Relaxed structures: BiNbO4

The crystal structure of BiNbO4 was changed from P-4m2 to P-1 or Pnna. The composition was held, and the atoms and the lattice relaxed within each structure's symmetry.

BiNbO4 (Pnna), relaxed in PBEsol:
{"group": "Pnna", "cell": {"a": 5.694, "b": 11.658, "c": 4.992}, "sites": [["Bi", "4c", 0.25, 0, 0.7228], ["Nb", "4d", 0.1491, 0.75, 0.25], ["O", "8e", 0.0808, 0.5989, 0.0851], ["O", "8e", 0.1438, 0.1931, 0.9943]]}
